Relaxed structures: CdLa2SiO6

In CdLa2SiO6, every La atom was replaced by Y, In or Lu. Each began in the structure of CdLa2SiO6, and the atoms and the lattice relaxed within its symmetry.

CdLa2SiO6 (R-3), relaxed in HSE06 (our DFT code):
{"group": "R-3", "cell": {"a": 5.664, "c": 13.246}, "sites": [["Cd", "3a", 0, 0, 0], ["La", "6c", 0, 0, 0.2557], ["O", "18f", 0.0479, 0.4428, 0.2449], ["Si", "3b", 0, 0, 0.5]]}

CdLa2SiO6 (R-3), relaxed in AM05 (SIESTA):
{"group": "R-3", "cell": {"a": 5.683, "c": 13.228}, "sites": [["Cd", "3a", 0, 0, 0], ["La", "6c", 0, 0, 0.2553], ["O", "18f", 0.0469, 0.442, 0.2456], ["Si", "3b", 0, 0, 0.5]]}

CdY2SiO6 (R-3), relaxed in PBEsol (our DFT code):
{"group": "R-3", "cell": {"a": 5.573, "c": 12.891}, "sites": [["Cd", "3a", 0, 0, 0], ["O", "18f", 0.0293, 0.2754, 0.5817], ["Si", "3b", 0, 0, 0.5], ["Y", "6c", 0, 0, 0.2694]]}

CdY2SiO6 (R-3), relaxed in r2SCAN (our DFT code):
{"group": "R-3", "cell": {"a": 5.582, "c": 12.925}, "sites": [["Cd", "3a", 0, 0, 0], ["O", "18f", 0.0312, 0.2758, 0.5812], ["Si", "3b", 0, 0, 0.5], ["Y", "6c", 0, 0, 0.2683]]}

CdY2SiO6 (R-3), relaxed in AM05 (SIESTA):
{"group": "R-3", "cell": {"a": 5.599, "c": 12.941}, "sites": [["Cd", "3a", 0, 0, 0], ["O", "18f", 0.0281, 0.2751, 0.582], ["Si", "3b", 0, 0, 0.5], ["Y", "6c", 0, 0, 0.2698]]}

CdIn2SiO6 (R-3), relaxed in AM05 (SIESTA):
{"group": "R-3", "cell": {"a": 5.474, "c": 13.314}, "sites": [["Cd", "3a", 0, 0, 0], ["In", "6c", 0, 0, 0.2778], ["O", "18f", 0.0119, 0.2736, 0.5808], ["Si", "3b", 0, 0, 0.5]]}

CdLu2SiO6 (R-3), relaxed in PBEsol (our DFT code):
{"group": "R-3", "cell": {"a": 5.527, "c": 12.994}, "sites": [["Cd", "3a", 0, 0, 0], ["Lu", "6c", 0, 0, 0.2763], ["O", "18f", 0.0185, 0.2717, 0.582], ["Si", "3b", 0, 0, 0.5]]}

CdLu2SiO6 (R-3), relaxed in r2SCAN (our DFT code):
{"group": "R-3", "cell": {"a": 5.534, "c": 13.0}, "sites": [["Cd", "3a", 0, 0, 0], ["Lu", "6c", 0, 0, 0.2755], ["O", "18f", 0.0195, 0.2717, 0.5817], ["Si", "3b", 0, 0, 0.5]]}

CdLu2SiO6 (R-3), relaxed in AM05 (SIESTA):
{"group": "R-3", "cell": {"a": 5.551, "c": 13.024}, "sites": [["Cd", "3a", 0, 0, 0], ["Lu", "6c", 0, 0, 0.276], ["O", "18f", 0.0183, 0.272, 0.5822], ["Si", "3b", 0, 0, 0.5]]}

CdY2SiO6 (R-3), held on the lattice of CdLa2SiO6, relaxed in HSE06 (our DFT code):
{"group": "R-3", "cell": {"a": 5.665, "c": 13.245}, "sites": [["Cd", "3a", 0, 0, 0], ["O", "18f", 0.0234, 0.2701, 0.5815], ["Si", "3b", 0, 0, 0.5], ["Y", "6c", 0, 0, 0.2756]]}

CdY2SiO6 (R-3), held on the lattice of CdLa2SiO6, relaxed in PBEsol (our DFT code):
{"group": "R-3", "cell": {"a": 5.66, "c": 13.176}, "sites": [["Cd", "3a", 0, 0, 0], ["O", "18f", 0.0237, 0.2709, 0.582], ["Si", "3b", 0, 0, 0.5], ["Y", "6c", 0, 0, 0.2743]]}

CdY2SiO6 (R-3), held on the lattice of CdLa2SiO6, relaxed in r2SCAN (our DFT code):
{"group": "R-3", "cell": {"a": 5.667, "c": 13.294}, "sites": [["Cd", "3a", 0, 0, 0], ["O", "18f", 0.0252, 0.2712, 0.5813], ["Si", "3b", 0, 0, 0.5], ["Y", "6c", 0, 0, 0.2739]]}

CdY2SiO6 (R-3), held on the lattice of CdLa2SiO6, relaxed in AM05 (SIESTA):
{"group": "R-3", "cell": {"a": 5.684, "c": 13.229}, "sites": [["Cd", "3a", 0, 0, 0], ["O", "18f", 0.0226, 0.2708, 0.5822], ["Si", "3b", 0, 0, 0.5], ["Y", "6c", 0, 0, 0.2745]]}
